Relaxed structures: Zr4Co7Ge6

In Zr4Co7Ge6, every Zr atom was replaced by Ti, Nb or Hf. Each began in the structure of Zr4Co7Ge6, and the atoms and the lattice relaxed within its symmetry.

Nb4Co7Ge6 (Im-3m), held on the lattice of Zr4Co7Ge6, spin-polarized, relaxed in PBEsol (GPAW):
{"group": "Im-3m", "cell": {"a": 7.788}, "sites": [["Co", "2a", 0, 0, 0], ["Co", "12d", 0, 0.25, 0.5], ["Ge", "12e", 0, 0, 0.3141], ["Nb", "8c", 0.25, 0.25, 0.25]]}
